Relaxed structures: ZrNb2MoS8

In ZrNb2MoS8, one Nb atom in 6 (site 1 of 2) was replaced by Cr, Ta or Bi. All runs used one cell of 36 atoms, in which the atoms and the lattice relaxed.

ZrNb2MoS8 (P3m1), spin-polarized, relaxed in rVV10:
{"group": "P3m1", "cell": {"a": 3.393, "c": 24.611}, "sites": [["Mo", "1c", "2/3", "1/3", 0.3735], ["Nb", "1b", "1/3", "2/3", 0.1255], ["Nb", "1c", "2/3", "1/3", 0.8766], ["S", "1b", "1/3", "2/3", 0.3116], ["S", "1b", "1/3", "2/3", 0.4353], ["S", "1b", "1/3", "2/3", 0.8129], ["S", "1b", "1/3", "2/3", 0.9403], ["S", "1c", "2/3", "1/3", 0.062], ["S", "1c", "2/3", "1/3", 0.1895], ["S", "1c", "2/3", "1/3", 0.5576], ["S", "1c", "2/3", "1/3", 0.6908], ["Zr", "1b", "1/3", "2/3", 0.6244]]}

Cr substituting for Nb (site 1 of 2) in ZrNb2MoS8 (P3m1), 1 in 6, spin-polarized, relaxed in rVV10:
{"group": "P31m", "cell": {"a": 5.848, "c": 24.578}, "sites": [["Cr", "1a", 0, 0, 0.8768], ["Mo", "1a", 0, 0, 0.3733], ["Mo", "2b", "1/3", "2/3", 0.3733], ["Nb", "2b", "1/3", "2/3", 0.8768], ["Nb", "3c", 0, 0.3334, 0.1248], ["S", "1a", 0, 0, 0.0611], ["S", "1a", 0, 0, 0.189], ["S", "1a", 0, 0, 0.558], ["S", "1a", 0, 0, 0.6917], ["S", "2b", "1/3", "2/3", 0.061], ["S", "2b", "1/3", "2/3", 0.189], ["S", "2b", "1/3", "2/3", 0.558], ["S", "2b", "1/3", "2/3", 0.6919], ["S", "3c", 0, 0.3222, 0.8148], ["S", "3c", 0, 0.3224, 0.9388], ["S", "3c", 0, 0.3333, 0.3112], ["S", "3c", 0, 0.3333, 0.4354], ["Zr", "3c", 0, 0.3334, 0.6251]]}

Ta substituting for Nb (site 1 of 2) in ZrNb2MoS8 (P3m1), 1 in 6, spin-polarized, relaxed in rVV10:
{"group": "P31m", "cell": {"a": 5.873, "c": 24.622}, "sites": [["Mo", "1a", 0, 0, 0.3734], ["Mo", "2b", "1/3", "2/3", 0.3734], ["Nb", "2b", "1/3", "2/3", 0.8766], ["Nb", "3c", 0, 0.3333, 0.1256], ["S", "1a", 0, 0, 0.0621], ["S", "1a", 0, 0, 0.1895], ["S", "1a", 0, 0, 0.5576], ["S", "1a", 0, 0, 0.6907], ["S", "2b", "1/3", "2/3", 0.0621], ["S", "2b", "1/3", "2/3", 0.1895], ["S", "2b", "1/3", "2/3", 0.5576], ["S", "2b", "1/3", "2/3", 0.6908], ["S", "3c", 0, 0.3314, 0.8128], ["S", "3c", 0, 0.3314, 0.9403], ["S", "3c", 0, 0.3333, 0.4353], ["S", "3c", 0, 0.3333, 0.3116], ["Ta", "1a", 0, 0, 0.8766], ["Zr", "3c", 0, 0.3333, 0.6244]]}

Bi substituting for Nb (site 1 of 2) in ZrNb2MoS8 (P3m1), 1 in 6, spin-polarized, relaxed in rVV10:
{"group": "P31m", "cell": {"a": 5.961, "c": 24.642}, "sites": [["Bi", "1a", 0, 0, 0.8758], ["Mo", "1a", 0, 0, 0.3733], ["Mo", "2b", "1/3", "2/3", 0.3733], ["Nb", "2b", "1/3", "2/3", 0.8772], ["Nb", "3c", 0, 0.3332, 0.1274], ["S", "1a", 0, 0, 0.064], ["S", "1a", 0, 0, 0.1904], ["S", "1a", 0, 0, 0.5566], ["S", "1a", 0, 0, 0.6888], ["S", "2b", "1/3", "2/3", 0.0647], ["S", "2b", "1/3", "2/3", 0.1905], ["S", "2b", "1/3", "2/3", 0.5565], ["S", "2b", "1/3", "2/3", 0.6881], ["S", "3c", 0, 0.3333, 0.3121], ["S", "3c", 0, 0.3333, 0.4345], ["S", "3c", 0, 0.3811, 0.9435], ["S", "3c", 0, 0.3831, 0.8102], ["Zr", "3c", 0, 0.3332, 0.6225]]}
